Relaxed structures: MgAg2La

Films of MgAg2La with (110) faces were cut to different thicknesses. Each has the bulk's composition, and bare surfaces. Indices refer to the conventional cell of the ordered crystal (Fm-3m). The in-plane lattice was held at the bulk's, and all atoms relaxed.

The (110) surface of MgAg2La (Fm-3m), 5.0 Å film, relaxed in PBEsol (VASP):
8
Lattice="5.0456 0 0 0 7.1355 0 0 0 15.5229" pbc="T T F"
La 2.523 3.568 6.34
Ag 0 1.502 6.651
Ag 0 5.634 6.651
Mg 2.523 0 6.906
Mg 0 3.568 8.617
Ag 2.523 2.066 8.872
Ag 2.523 5.069 8.872
La 0 0 9.183

The (110) surface of MgAg2La (Fm-3m), 7.6 Å film, relaxed in PBEsol (VASP):
12
Lattice="5.0456 0 0 0 7.1355 0 0 0 18.0458" pbc="T T F"
La 2.523 3.568 6.391
Ag 0 1.716 6.632
Ag 0 5.419 6.632
Mg 2.523 0 6.754
La 0 0 9.023
Ag 2.523 2.024 9.023
Mg 0 3.568 9.023
Ag 2.523 5.111 9.023
Mg 2.523 0 11.292
Ag 0 1.716 11.414
Ag 0 5.419 11.414
La 2.523 3.568 11.655

The (110) surface of MgAg2La (Fm-3m), 10.1 Å film, relaxed in PBEsol (VASP):
16
Lattice="5.0456 0 0 0 7.1355 0 0 0 20.5688" pbc="T T F"
La 2.523 3.568 6.215
Mg 2.523 0 6.729
Ag 0 1.643 6.695
Ag 0 5.493 6.695
Ag 2.523 1.974 8.752
Ag 2.523 5.162 8.752
Mg 0 3.568 8.885
La 0 0 9.191
La 2.523 3.568 11.378
Mg 2.523 0 11.684
Ag 0 1.594 11.817
Ag 0 5.542 11.817
Mg 0 3.568 13.84
Ag 2.523 1.925 13.873
Ag 2.523 5.21 13.873
La 0 0 14.354
